Relaxed structures: MgAl2O4

A uniaxial stress strained MgAl2O4 along [001]. Positive strain is tensile. The atoms and the rest of the lattice relaxed, so that the only stress is the imposed one.

MgAl2O4 (Fd-3m), -1% uniaxial strain along [001], relaxed in PBEsol (VASP):
{"group": "I4_1/amd", "origin": 2, "cell": {"a": 5.753, "c": 8.024}, "sites": [["Al", "8d", 0, 0, 0.5], ["Mg", "4a", 0, 0.25, 0.875], ["O", "16h", 0, 0.0281, 0.2623]]}

MgAl2O4 (Fd-3m), -2% uniaxial strain along [001], relaxed in PBEsol (VASP):
{"group": "I4_1/amd", "origin": 2, "cell": {"a": 5.774, "c": 7.943}, "sites": [["Al", "8d", 0, 0, 0.5], ["Mg", "4a", 0, 0.25, 0.875], ["O", "16h", 0, 0.0293, 0.2609]]}

MgAl2O4 (Fd-3m), -3% uniaxial strain along [001], relaxed in PBEsol (VASP):
{"group": "I4_1/amd", "origin": 2, "cell": {"a": 5.796, "c": 7.862}, "sites": [["Al", "8d", 0, 0, 0.5], ["Mg", "4a", 0, 0.25, 0.875], ["O", "16h", 0, 0.0305, 0.2595]]}

MgAl2O4 (Fd-3m), -3% uniaxial strain along [001], other dimensions held, relaxed in PBEsol (VASP):
{"group": "I4_1/amd", "origin": 2, "cell": {"a": 5.731, "c": 7.862}, "sites": [["Al", "8d", 0, 0, 0.5], ["Mg", "4a", 0, 0.25, 0.875], ["O", "16h", 0, 0.0292, 0.2602]]}
